Relaxed structures: In5Ga2As7

In In5Ga2As7, one In atom in 15 (site 4 of 5) was replaced by Zn or Cd. All runs used one cell of 42 atoms, in which the atoms and the lattice relaxed.

In5Ga2As7 (Cm), relaxed in r2SCAN:
{"group": "Cm", "cell": {"a": 7.334, "b": 4.234, "c": 24.337, "beta": 95.76}, "sites": [["As", "2a", 0.0737, 0.5, 0.7211], ["As", "2a", 0.1419, 0, 0.4259], ["As", "2a", 0.2158, 0.5, 0.1475], ["As", "2a", 0.2841, 0, 0.8526], ["As", "2a", 0.3577, 0.5, 0.5731], ["As", "2a", 0.4263, 0, 0.2789], ["As", "2a", 0.4998, 0.5, 0.9995], ["Ga", "2a", 0.2505, 0, 0.7513], ["Ga", "2a", 0.3926, 0, 0.1777], ["In", "2a", 0.0373, 0.5, 0.6118], ["In", "2a", 0.1058, 0, 0.3172], ["In", "2a", 0.1794, 0.5, 0.0381], ["In", "2a", 0.3215, 0.5, 0.4644], ["In", "2a", 0.4636, 0.5, 0.8908]]}

In5Ga2As7 (Cm), relaxed in PBEsol:
{"group": "Cm", "cell": {"a": 7.309, "b": 4.218, "c": 24.31, "beta": 95.75}, "sites": [["As", "2a", 0.0737, 0.5, 0.7211], ["As", "2a", 0.1419, 0, 0.4259], ["As", "2a", 0.2158, 0.5, 0.1473], ["As", "2a", 0.2841, 0, 0.8525], ["As", "2a", 0.3576, 0.5, 0.5731], ["As", "2a", 0.4262, 0, 0.2788], ["As", "2a", 0.4998, 0.5, 0.9995], ["Ga", "2a", 0.2504, 0, 0.7511], ["Ga", "2a", 0.3925, 0, 0.1774], ["In", "2a", 0.0374, 0.5, 0.6121], ["In", "2a", 0.1058, 0, 0.3173], ["In", "2a", 0.1795, 0.5, 0.0383], ["In", "2a", 0.3216, 0.5, 0.4647], ["In", "2a", 0.4637, 0.5, 0.891]]}

Zn substituting for In (site 4 of 5) in In5Ga2As7 (Cm), 1 in 15, relaxed in r2SCAN:
42
Lattice="0.0003 7.2964 -0.0093 6.3194 3.6485 -0.0187 -2.0532 -1.1854 -24.1212" pbc="T T T"
As 0.062 2.468 -24.098
As -2.045 6.114 -24.098
As 2.166 6.117 -24.108
In 0.05 2.461 -21.458
In 2.153 6.109 -21.467
In 4.261 9.755 -21.477
As 0.048 0.032 -20.525
As 2.161 3.68 -20.533
As 4.265 7.323 -20.544
Ga 0.012 0.041 -18.057
Ga 2.176 3.688 -18.065
Ga 4.255 7.287 -18.076
As 0.044 4.89 -17.368
As 2.151 8.538 -17.378
As 4.258 4.891 -17.262
Zn 4.242 4.881 -14.787
In 0.029 4.883 -14.713
In 2.137 8.529 -14.722
As -0.081 2.385 -13.908
As 4.247 2.588 -13.916
As 2.258 6.032 -13.916
In 0.008 2.437 -11.296
In 4.229 2.449 -11.307
In 2.129 6.086 -11.307
As 2.12 3.656 -10.331
As 0.026 7.304 -10.33
As 4.232 7.315 -10.339
In 2.113 3.652 -7.708
In 0.013 7.3 -7.708
In 4.223 7.306 -7.717
As 2.119 1.224 -6.756
As 0.013 4.871 -6.756
As 4.226 4.872 -6.773
Ga 2.112 1.22 -4.308
Ga 0.007 4.867 -4.308
Ga 4.22 4.868 -4.323
As 0.008 2.437 -3.559
As 4.221 2.438 -3.571
As 2.116 6.085 -3.571
In 0.004 2.434 -0.91
In 4.217 2.435 -0.924
In 2.112 6.083 -0.924

Zn substituting for In (site 4 of 5) in In5Ga2As7 (Cm), 1 in 15, relaxed in PBEsol:
42
Lattice="0.0024 7.2814 -0.0102 6.3095 3.6428 -0.0204 -2.0447 -1.1805 -24.0147" pbc="T T T"
As 0.065 2.464 -23.994
As -2.037 6.102 -23.994
As 2.167 6.106 -24.004
In 0.054 2.458 -21.365
In 2.155 6.099 -21.375
In 4.26 9.738 -21.385
As 4.262 7.31 -20.45
As 0.051 0.033 -20.43
As 2.161 3.674 -20.439
Ga 0.016 0.043 -17.964
Ga 2.176 3.683 -17.973
Ga 4.253 7.276 -17.984
As 2.15 1.241 -17.295
As 0.048 4.882 -17.295
As 4.255 4.883 -17.183
Zn 4.24 4.875 -14.725
In 2.14 8.514 -14.656
In 0.035 4.875 -14.646
As -0.083 2.379 -13.857
As 4.243 2.592 -13.867
As 2.265 6.019 -13.867
In 0.014 2.435 -11.251
In 4.226 2.447 -11.263
In 2.131 6.077 -11.263
As 2.122 3.652 -10.293
As 0.031 7.291 -10.292
As 4.231 7.302 -10.302
In 2.115 3.648 -7.675
In 0.019 7.287 -7.675
In 4.222 7.294 -7.685
As 2.119 1.224 -6.727
As 0.018 4.863 -6.727
As 4.223 4.865 -6.746
Ga 2.11 1.219 -4.275
Ga 0.009 4.858 -4.275
Ga 4.215 4.86 -4.292
As 4.215 2.434 -3.563
As 2.114 6.073 -3.563
As 0.009 2.432 -3.55
In 0.003 2.428 -0.912
In 4.209 2.431 -0.926
In 2.108 6.07 -0.926

Cd substituting for In (site 4 of 5) in In5Ga2As7 (Cm), 1 in 15, relaxed in r2SCAN:
42
Lattice="-0.0003 7.3225 -0.0106 6.3411 3.661 -0.0213 -2.0529 -1.1852 -24.2238" pbc="T T T"
As -2.044 -1.178 -24.213
As 0.069 2.481 -24.223
As 2.185 6.141 -24.235
In 0.051 2.471 -21.582
In 4.283 2.48 -21.593
In 2.175 6.131 -21.593
As 2.168 3.692 -20.666
As 0.066 7.353 -20.672
As 4.287 7.364 -20.682
Ga 0.033 0.037 -18.195
Ga 2.176 3.697 -18.198
Ga 4.276 7.332 -18.216
As 0.05 4.912 -17.464
As 4.281 4.913 -17.495
As 2.165 8.571 -17.474
Cd 4.259 4.9 -14.868
In 0.03 4.903 -14.798
In 2.148 8.559 -14.808
As 0.031 2.459 -13.896
As 4.265 2.478 -13.903
As 2.164 6.116 -13.903
In 0.026 2.456 -11.283
In 2.116 6.12 -11.294
In 4.244 9.757 -11.305
As 0.01 0.017 -10.32
As 2.142 3.678 -10.335
As 4.247 7.323 -10.341
In 0.01 0.008 -7.695
In 2.126 3.668 -7.708
In 4.239 7.327 -7.717
As 2.128 1.229 -6.769
As 0.015 4.89 -6.769
As 4.241 4.889 -6.774
Ga 2.122 1.225 -4.319
Ga 0.008 4.887 -4.319
Ga 4.234 4.885 -4.325
As 0.01 2.447 -3.576
As 4.237 2.446 -3.584
As 2.123 6.108 -3.584
In 0.006 2.444 -0.928
In 4.233 2.443 -0.934
In 2.119 6.106 -0.934

Cd substituting for In (site 4 of 5) in In5Ga2As7 (Cm), 1 in 15, relaxed in PBEsol:
42
Lattice="0.0017 7.3065 -0.0095 6.3302 3.6547 -0.019 -2.0555 -1.1867 -24.1134" pbc="T T T"
As -2.052 -1.182 -24.103
As 0.059 2.469 -24.112
As 2.172 6.122 -24.122
In 0.043 2.46 -21.482
In 4.267 2.471 -21.492
In 2.165 6.113 -21.492
As 2.155 3.679 -20.566
As 0.058 7.331 -20.57
As 4.271 7.344 -20.579
Ga 0.03 0.033 -18.095
Ga 2.166 3.686 -18.098
Ga 4.265 7.317 -18.114
As 0.045 4.898 -17.383
As 4.268 4.9 -17.412
As 2.157 8.55 -17.392
Cd 4.252 4.89 -14.805
In 0.031 4.892 -14.727
In 2.145 8.54 -14.736
As 0.018 2.445 -13.843
As 4.255 2.483 -13.849
As 2.169 6.096 -13.849
In 4.239 9.737 -11.255
In 0.028 2.452 -11.236
In 2.115 6.107 -11.245
As 0.01 0.017 -10.28
As 2.14 3.671 -10.293
As 4.241 7.307 -10.299
In 0.011 0.009 -7.661
In 2.124 3.661 -7.673
In 4.235 7.313 -7.68
As 2.125 1.227 -6.738
As 0.016 4.88 -6.738
As 4.235 4.88 -6.743
Ga 2.118 1.222 -4.285
Ga 0.009 4.876 -4.285
Ga 4.227 4.876 -4.291
As 0.01 2.441 -3.565
As 4.229 2.441 -3.571
As 2.119 6.095 -3.571
In 0.003 2.437 -0.928
In 4.223 2.437 -0.932
In 2.113 6.091 -0.932
